Nb3Co2Si (Fd-3m)

The starting structure is Materials Project mp-505627.

VASP relaxed the atoms and the lattice in PBE, with PBE PAW potentials (Si, Co, Nb_pv), a 520 eV cutoff, Gaussian smearing of 0.1 eV and 4×4×4 k-points along the computed cell's own vectors. The spins are collinear and spin–orbit coupling is left out, so no moment has an orbital part. An atom's moment is the part within a sphere round it, so the atoms' moments needn't add up to the cell's.

Computing times, on virtual CPUs of a shared Intel Xeon server
Method | k-points | Work | Runs | Total CPU time
PBE (VASP) | 4×4×4 | 1 cell of 24 atoms, relaxed | 4 | 3.1 h
A total includes any relaxation, mostly from another method's geometry, and further runs for band edges, spin states, other properties or references, whose cells and meshes can differ.

The PBE formation energy is against the pure elements, each relaxed by the same method, and has no fitted corrections. In a test on known compounds, such values lay typically 0.05 eV per atom from measured enthalpies, and over 0.18 in one case of ten. It doesn't show whether the crystal is stable against other compounds.

The crystal is cubic (Fd-3m). Its 24-atom cell in JSON:
{"lattice_angstrom": [[0.0, 5.5934, 5.5934], [5.5934, 0.0, 5.5934], [5.5934, 5.5934, 0.0]], "species": ["Si", "Si", "Si", "Si", "Co", "Co", "Co", "Co", "Co", "Co", "Co", "Co", "Nb", "Nb", "Nb", "Nb", "Nb", "Nb", "Nb", "Nb", "Nb", "Nb", "Nb", "Nb"], "fractional": [[0.125, 0.625, 0.125], [0.125, 0.125, 0.625], [0.625, 0.125, 0.125], [0.125, 0.125, 0.125], [0.9176, 0.2471, 0.9176], [0.3324, 0.3324, 0.0029], [0.0029, 0.3324, 0.3324], [0.3324, 0.3324, 0.3324], [0.2471, 0.9176, 0.9176], [0.9176, 0.9176, 0.9176], [0.9176, 0.9176, 0.2471], [0.3324, 0.0029, 0.3324], [0.9517, 0.9517, 0.5483], [0.7017, 0.2983, 0.2983], [0.2983, 0.7017, 0.7017], [0.7017, 0.7017, 0.2983], [0.7017, 0.2983, 0.7017], [0.2983, 0.7017, 0.2983], [0.5483, 0.9517, 0.5483], [0.5483, 0.9517, 0.9517], [0.9517, 0.5483, 0.5483], [0.9517, 0.5483, 0.9517], [0.2983, 0.2983, 0.7017], [0.5483, 0.5483, 0.9517]]}

Spin moments in μB, in the same order of atoms:
PBE: 0.00 0.00 0.00 0.00 0.03 0.03 0.03 0.03 0.03 0.03 0.03 0.03 0.00 0.00 0.00 0.00 0.00 0.00 0.00 0.00 0.00 0.00 0.00 0.00

Net spin moment of the 24-atom cell: PBE gives 0.21 μB
Formation energy: PBE gives −0.378 eV/atom
Volume: PBE gives 14.58 Å³ per atom

In PBE the state given has no atom with a moment of 0.1 μB or more, and no gap or one of under 0.1 eV. Its spins started with sizes of 2.5 μB on Co. The crystal was first relaxed from a start with parallel spins, and two other patterns of signs were then tried at that geometry. Both ended with much the same moments as the first. An order that wasn't tried may lie lower. The relaxation kept the symmetry of the atoms and their starting spins. Any distortions of under 0.02 Å were then averaged out.